Tetragonal Sc2HfZnN from first principles

This crystal was modelled from Sc2TiZnN (P4/mmm) by replacing Ti by Hf.

How was it computed?
Structure relaxed by r2SCAN in a DFT program. Relaxed separately: PBEsol.

Computing times, on virtual CPUs of a shared AMD EPYC server
Method | k-points | One run
r2SCAN | 8×8×9 | 41 s on 1 CPU
PBEsol | 8×8×9 | 30 s on 1 CPU
r2SCAN (second run) | 8×8×9 | 25 s on 1 CPU
HSE06 | 7×7×7 | 36 s on 4 CPUs
One run is the wall time to compute the 5-atom cell from scratch, at fixed geometry with those k-points, plus any analysis of its bands, orbitals and charges, which differs between methods.

The plasma energy is the unscreened one, from the bands' slopes on the Fermi surface, which was sampled on a fine grid of its own, and not on the k-mesh. It is not the plasmon's energy, which is shifted by transitions between bands. Among metals that have been measured, Drude fits to optical data mostly come within 10% of such values for simple and noble metals. They are up to about 40% lower for transition metals and their compounds, and lower still for strongly correlated ones. The mean over directions is a root mean square. Spin-orbit coupling can matter with Hf: in tests on metals with 5d elements, it lowered the plasma energy by 5% typically and 17% at most. The product ρλ of resistivity and mean free path follows from the Fermi surface alone, which was sampled on a fine grid of its own, and not on the k-mesh. It assumes one mean free path λ for all electrons, and gives neither ρ nor λ by itself. The smaller it is, the less resistivity a thin film's or wire's surfaces add. As a guide to real films it is rough: among metals that have been measured, fits to resistivity against thickness match it for some, and are larger for most, at times tenfold. The mean over directions is a harmonic one, and can be far from the value in any one direction: here the values in the basal plane and along c differ by a factor of up to 1.6. Spin-orbit coupling can matter with Hf: in tests on W and Pt, it raised ρλ by 10 to 25%.

What does the calculation predict?
Property | Method and value
Formation energy (eV/atom) | r2SCAN gives −1.031, PBEsol gives −0.990
Volume per atom (Å³) | r2SCAN gives 16.67, PBEsol gives 16.33
Drude plasma energy (mean over directions), in eV | r2SCAN gives 3.26, PBEsol gives 3.25
Resistivity times mean free path, ρλ (mean over directions), in 10⁻¹⁶ Ω m² | r2SCAN gives 20.1, PBEsol gives 19.9

It has no band gap in r2SCAN, and the states at the Fermi level are mainly Sc d and Hf d. It has none in HSE06 either.

What is known of its stability?
At 0 K, PBEsol finds no imaginary vibration in a supercell of 135 atoms, though the machine-learned potential PET-OMat-S finds a vibration that is very soft or unstable.

Where are the atoms?
The crystal is tetragonal (P4/mmm). Its primitive cell in extended XYZ format, in Å:
5
Lattice="4.3588 0 0 0 4.3588 0 0 0 4.3876" pbc="T T T"
N 0 0 2.194
Sc 0 2.179 2.194
Sc 2.179 0 2.194
Hf 0 0 0
Zn 2.179 2.179 0